Relaxed structures: Na2Li2OI2

In Na2Li2OI2, every Na atom was replaced by K or Ag. Each began in the structure of Na2Li2OI2, and the atoms and the lattice relaxed within its symmetry.

Ag2Li2OI2 (I4/mmm), held on the lattice of Na2Li2OI2, relaxed in PBEsol (VASP):
{"group": "I4/mmm", "cell": {"a": 4.666, "c": 13.922}, "sites": [["Ag", "4c", 0, 0.5, 0], ["I", "4e", 0, 0, 0.3455], ["Li", "4e", 0, 0, 0.1328], ["O", "2a", 0, 0, 0]]}
